Relaxed structures: VHfTaS6

A uniaxial stress strained VHfTaS6 along [1-100]. Positive strain is tensile. The atoms and the rest of the lattice relaxed, so that the only stress is the imposed one.

VHfTaS6 (P3m1), -2% uniaxial strain along [1-100], spin-polarized, relaxed in PBE+D3(BJ) (VASP):
{"group": "Cm", "cell": {"a": 5.763, "b": 3.41, "c": 16.99, "beta": 90.5}, "sites": [["Hf", "2a", 0.0005, 0, 0.9963], ["S", "2a", 0.166, 0.5, 0.4278], ["S", "2a", 0.1668, 0.5, 0.0881], ["S", "2a", 0.1671, 0.5, 0.7463], ["S", "2a", 0.3325, 0, 0.5847], ["S", "2a", 0.3336, 0, 0.2482], ["S", "2a", 0.3342, 0, 0.9049], ["Ta", "2a", 0.4998, 0.5, 0.338], ["V", "2a", 0.4994, 0.5, 0.6657]]}

VHfTaS6 (P3m1), -1% uniaxial strain along [1-100], spin-polarized, relaxed in PBE+D3(BJ) (VASP):
{"group": "Cm", "cell": {"a": 5.821, "b": 3.402, "c": 16.969, "beta": 90.24}, "sites": [["Hf", "2a", 0.0002, 0, 0.9963], ["S", "2a", 0.1663, 0.5, 0.4277], ["S", "2a", 0.1667, 0.5, 0.0879], ["S", "2a", 0.1668, 0.5, 0.746], ["S", "2a", 0.3329, 0, 0.5848], ["S", "2a", 0.3335, 0, 0.2485], ["S", "2a", 0.3338, 0, 0.9051], ["Ta", "2a", 0.4999, 0.5, 0.3381], ["V", "2a", 0.4999, 0.5, 0.6656]]}

VHfTaS6 (P3m1), +1% uniaxial strain along [1-100], spin-polarized, relaxed in PBE+D3(BJ) (VASP):
{"group": "Cm", "cell": {"a": 5.939, "b": 3.388, "c": 16.921, "beta": 90.22}, "sites": [["Hf", "2a", 0.0002, 0, 0.9962], ["S", "2a", 0.1662, 0.5, 0.585], ["S", "2a", 0.1669, 0.5, 0.2491], ["S", "2a", 0.1671, 0.5, 0.9055], ["S", "2a", 0.3329, 0, 0.4275], ["S", "2a", 0.3333, 0, 0.0874], ["S", "2a", 0.3334, 0, 0.7454], ["Ta", "2a", 0.4999, 0.5, 0.3383], ["V", "2a", 0.4999, 0.5, 0.6654]]}

VHfTaS6 (P3m1), +2% uniaxial strain along [1-100], spin-polarized, relaxed in PBE+D3(BJ) (VASP):
{"group": "Cm", "cell": {"a": 5.998, "b": 3.381, "c": 16.895, "beta": 90.41}, "sites": [["Hf", "2a", 0.0004, 0, 0.9962], ["S", "2a", 0.1659, 0.5, 0.5852], ["S", "2a", 0.1671, 0.5, 0.2494], ["S", "2a", 0.1676, 0.5, 0.9057], ["S", "2a", 0.3325, 0, 0.4274], ["S", "2a", 0.3333, 0, 0.0872], ["S", "2a", 0.3335, 0, 0.7451], ["Ta", "2a", 0.4998, 0.5, 0.3385], ["V", "2a", 0.4999, 0.5, 0.6654]]}

VHfTaS6 (P3m1), +2% uniaxial strain along [1-100], other dimensions held, spin-polarized, relaxed in PBE+D3(BJ) (VASP):
{"group": "Cm", "cell": {"a": 5.998, "b": 3.395, "c": 16.945, "beta": 90.0}, "sites": [["Hf", "2a", 0.0003, 0, 0.0038], ["S", "2a", 0.167, 0.5, 0.4146], ["S", "2a", 0.1686, 0.5, 0.7501], ["S", "2a", 0.1689, 0.5, 0.0939], ["S", "2a", 0.3313, 0, 0.573], ["S", "2a", 0.3319, 0, 0.9132], ["S", "2a", 0.3321, 0, 0.2553], ["Ta", "2a", 0.4999, 0.5, 0.6615], ["V", "2a", 0.5, 0.5, 0.3347]]}
